Relaxed structures: CaMnRhP2

In CaMnRhP2, a fraction x of the P atoms was replaced by As. Every composition used one cell of 10 atoms with 4 of these sites, and the atoms and the lattice relaxed.

CaMnRhP2 (started in I-4m2), relaxed in SG4 (VASP):
{"group": "F222", "cell": {"a": 5.563, "b": 5.565, "c": 9.606}, "sites": [["Ca", "4a", 0, 0, 0], ["Mn", "4d", 0.25, 0.25, 0.75], ["P", "8g", 0, 0, 0.3704], ["Rh", "4c", 0.25, 0.25, 0.25]]}

CaMnRhP2 (started in I-4m2), relaxed in r2SCAN+rVV10 (our DFT code):
{"group": "F222", "cell": {"a": 5.581, "b": 5.582, "c": 9.743}, "sites": [["Ca", "4a", 0, 0, 0], ["Mn", "4d", 0.25, 0.25, 0.75], ["P", "8g", 0, 0, 0.3676], ["Rh", "4c", 0.25, 0.25, 0.25]]}

Ca2Mn2Rh2AsP3 (C2), relaxed in PBEsol (our DFT code) (doubtful: it relaxed to a cell whose proportions differ from the given one's by over 8%):
{"group": "C2", "cell": {"a": 5.606, "b": 9.831, "c": 5.613, "beta": 90.22}, "sites": [["As", "2a", 0, 0.623, 0], ["Ca", "2a", 0, 0.9994, 0], ["Ca", "2b", 0, 0.4997, 0.5], ["Mn", "4c", 0.2473, 0.2523, 0.2541], ["P", "2a", 0, 0.3614, 0], ["P", "2b", 0, 0.1343, 0.5], ["P", "2b", 0, 0.8699, 0.5], ["Rh", "4c", 0.2482, 0.2539, 0.7452]]}

Ca2Mn2Rh2AsP3 (C2), relaxed in r2SCAN+rVV10 (our DFT code):
{"group": "C2", "cell": {"a": 5.623, "b": 9.95, "c": 5.627, "beta": 90.24}, "sites": [["As", "2a", 0, 0.6243, 0], ["Ca", "2a", 0, 0.9993, 0], ["Ca", "2b", 0, 0.4996, 0.5], ["Mn", "4c", 0.2471, 0.2522, 0.2539], ["P", "2a", 0, 0.3605, 0], ["P", "2b", 0, 0.1373, 0.5], ["P", "2b", 0, 0.8668, 0.5], ["Rh", "4c", 0.248, 0.254, 0.746]]}

CaMnRhAsP (Imm2), relaxed in r2SCAN (our DFT code):
{"group": "Imm2", "cell": {"a": 3.989, "b": 4.032, "c": 10.236}, "sites": [["As", "2a", 0, 0, 0.6291], ["Ca", "2a", 0, 0, 0.9984], ["Mn", "2b", 0, 0.5, 0.7545], ["P", "2a", 0, 0, 0.3595], ["Rh", "2b", 0, 0.5, 0.2585]]}

CaMnRhAsP (started in Imm2), relaxed in PBEsol (our DFT code) (doubtful: it relaxed to a cell whose proportions differ from the given one's by over 8%):
{"group": "C2", "cell": {"a": 5.646, "b": 10.015, "c": 3.974, "beta": 134.72}, "sites": [["As", "2a", 0, 0.3741, 0], ["Ca", "2a", 0, 0.0013, 0], ["Mn", "2b", 0, 0.7452, 0.5], ["P", "2a", 0, 0.6374, 0], ["Rh", "2b", 0, 0.2419, 0.5]]}

CaMnRhAsP (started in Imm2), relaxed in SG4 (VASP):
{"group": "C2", "cell": {"a": 5.647, "b": 9.986, "c": 3.976, "beta": 134.74}, "sites": [["As", "2a", 0, 0.3748, 0], ["Ca", "2a", 0, 0.0012, 0], ["Mn", "2b", 0, 0.7452, 0.5], ["P", "2a", 0, 0.6368, 0], ["Rh", "2b", 0, 0.242, 0.5]]}

CaMnRhAsP (Imm2), relaxed in r2SCAN+rVV10 (our DFT code):
{"group": "Imm2", "cell": {"a": 3.983, "b": 4.023, "c": 10.119}, "sites": [["As", "2a", 0, 0, 0.6276], ["Ca", "2a", 0, 0, 0.9986], ["Mn", "2b", 0, 0.5, 0.7545], ["P", "2a", 0, 0, 0.361], ["Rh", "2b", 0, 0.5, 0.2583]]}

CaMnRhAsP (Imm2), relaxed in HSE06 (our DFT code):
{"group": "Imm2", "cell": {"a": 4.002, "b": 4.035, "c": 9.957}, "sites": [["As", "2a", 0, 0, 0.6286], ["Ca", "2a", 0, 0, 0.999], ["Mn", "2b", 0, 0.5, 0.754], ["P", "2a", 0, 0, 0.36], ["Rh", "2b", 0, 0.5, 0.2583]]}

Ca2Mn2Rh2As3P (C2), relaxed in PBEsol (our DFT code) (doubtful: it relaxed to a cell whose proportions differ from the given one's by over 8%):
{"group": "C2", "cell": {"a": 5.698, "b": 10.157, "c": 5.706, "beta": 90.34}, "sites": [["As", "2a", 0, 0.3704, 0], ["As", "2a", 0, 0.6331, 0], ["As", "2b", 0, 0.1251, 0.5], ["Ca", "2a", 0, 0.9991, 0], ["Ca", "2b", 0, 0.4993, 0.5], ["Mn", "4c", 0.2467, 0.7524, 0.7449], ["P", "2b", 0, 0.8595, 0.5], ["Rh", "4c", 0.2477, 0.7543, 0.2559]]}

Ca2Mn2Rh2As3P (C2), relaxed in r2SCAN+rVV10 (our DFT code):
{"group": "C2", "cell": {"a": 5.714, "b": 10.246, "c": 5.72, "beta": 90.35}, "sites": [["As", "2a", 0, 0.3695, 0], ["As", "2a", 0, 0.6338, 0], ["As", "2b", 0, 0.1271, 0.5], ["Ca", "2a", 0, 0.9992, 0], ["Ca", "2b", 0, 0.4993, 0.5], ["Mn", "4c", 0.2464, 0.7523, 0.7451], ["P", "2b", 0, 0.8576, 0.5], ["Rh", "4c", 0.2475, 0.7544, 0.2553]]}

CaMnRhAs2 (F222), relaxed in r2SCAN (our DFT code):
{"group": "F222", "cell": {"a": 5.78, "b": 5.782, "c": 10.449}, "sites": [["As", "8g", 0, 0, 0.3661], ["Ca", "4a", 0, 0, 0], ["Mn", "4c", 0.25, 0.25, 0.25], ["Rh", "4d", 0.25, 0.25, 0.75]]}

CaMnRhAs2 (F222), relaxed in PBEsol (our DFT code) (doubtful: it relaxed to a cell whose proportions differ from the given one's by over 8%):
{"group": "F222", "cell": {"a": 5.749, "b": 5.75, "c": 10.294}, "sites": [["As", "8g", 0, 0, 0.3683], ["Ca", "4a", 0, 0, 0], ["Mn", "4d", 0.25, 0.25, 0.75], ["Rh", "4c", 0.25, 0.25, 0.25]]}

CaMnRhAs2 (F222), relaxed in SG4 (VASP):
{"group": "F222", "cell": {"a": 5.751, "b": 5.753, "c": 10.268}, "sites": [["As", "8g", 0, 0, 0.3688], ["Ca", "4a", 0, 0, 0], ["Mn", "4d", 0.25, 0.25, 0.75], ["Rh", "4c", 0.25, 0.25, 0.25]]}

CaMnRhAs2 (F222), relaxed in r2SCAN+rVV10 (our DFT code):
{"group": "F222", "cell": {"a": 5.765, "b": 5.766, "c": 10.357}, "sites": [["As", "8g", 0, 0, 0.3672], ["Ca", "4a", 0, 0, 0], ["Mn", "4c", 0.25, 0.25, 0.25], ["Rh", "4d", 0.25, 0.25, 0.75]]}
